Monoclinic Co4Ag3Al from first principles

This crystal was built from Co4Cu3Al (Cm; itself made from Cu by substitution) by replacing Cu by Ag.

How was it computed?
The geometry is from PBEsol (VASP, 500 eV cutoff) under symmetry constraints. Single-point runs followed with TM (VASP). Values from the machine-learned potential MACE-MPA-0 follow a separate relaxation.

Computing times, on virtual CPUs of a shared Intel Xeon server
Method | k-points | One run
PBEsol (VASP) | 15×15×4 | not given
TM (VASP) | 15×15×4 | not given
r2SCAN (VASP) | 15×15×4 | not given
MACE-MPA-0 | n/a | under 1 s on 1 CPU
PBEsol+DMFT (w2dynamics) | 14×14×14 | 27 min on 16 CPUs
One run is the wall time to compute the 8-atom cell from scratch, at fixed geometry with those k-points, plus any analysis of its bands, orbitals and charges, which differs between methods. DMFT's k-points and times are for primitive cells, which can have fewer atoms, and one run covers its bands and all the iterations of its loop.

Optical values are for the mean permittivity over polarisations, from direct transitions, broadened by 0.1 eV or more, and lack excitons, local fields and phonons. They have a k-mesh of their own (22×22×6), which can leave them a few per cent off. Free electrons have Gaussian fillings of 0.2 eV here, and an assumed damping of 0.1 eV. In tests on known metals, the reflectance of orange or red light was typically 5 points off, but up to 30 in coloured ones such as copper and gold. In tests on known crystals, the index and extinction at 193 nm were typically 0.1 off, and at times 0.6. TM is Tao and Mo's meta-GGA, which comes from an expansion of the density matrix. The spins were started parallel, and another order may lie lower.

What does the calculation predict?
Property | Method and value
Formation energy (eV/atom) | PBEsol gives 0.104, MACE-MPA-0 gives 0.097
Spin moment per atom (μB) | PBEsol gives 0.69, TM gives 0.77
Volume per atom (Å³) | PBEsol gives 13.16, MACE-MPA-0 gives 13.99
Reflectance at 589 nm (%) | PBEsol gives 65.5
Refractive index at 589 nm | PBEsol gives 2.52
Extinction coefficient at 193 nm | PBEsol gives 1.79

It has no band gap in PBEsol, and the states at the Fermi level are mainly Co d. Dynamical mean-field theory (PBEsol+DMFT in w2dynamics; U = 7.3 eV and J = 0.88 eV on Co d) describes the paramagnet at 600 K. Such results depend on U and J. The paramagnet is a metal whose quasiparticles are damped, so its mass enhancement is rough. It has a mass enhancement of 2.8 and unscreened d moments of up to 1.2 μB.

What is known of its stability?
At 0 K, MACE-MPA-0 finds no imaginary vibration in a supercell of 32 atoms. In PBEsol it is unstable against its elements.

Where are the atoms?
The crystal is monoclinic (Cm). Its primitive cell in JSON:
{"lattice_angstrom": [[4.4859, -1.3739, -0.246], [4.4859, 1.3739, -0.246], [-2.1404, 0.0, 8.6585]], "species": ["Al", "Co", "Co", "Co", "Co", "Ag", "Ag", "Ag"], "fractional": [[0.773, 0.773, 0.64], [0.958, 0.958, 0.9633], [0.0325, 0.0325, 0.5519], [0.5101, 0.5101, 0.7673], [0.2385, 0.2385, 0.8461], [0.4969, 0.4969, 0.2487], [0.721, 0.721, 0.0932], [0.2701, 0.2701, 0.3895]]}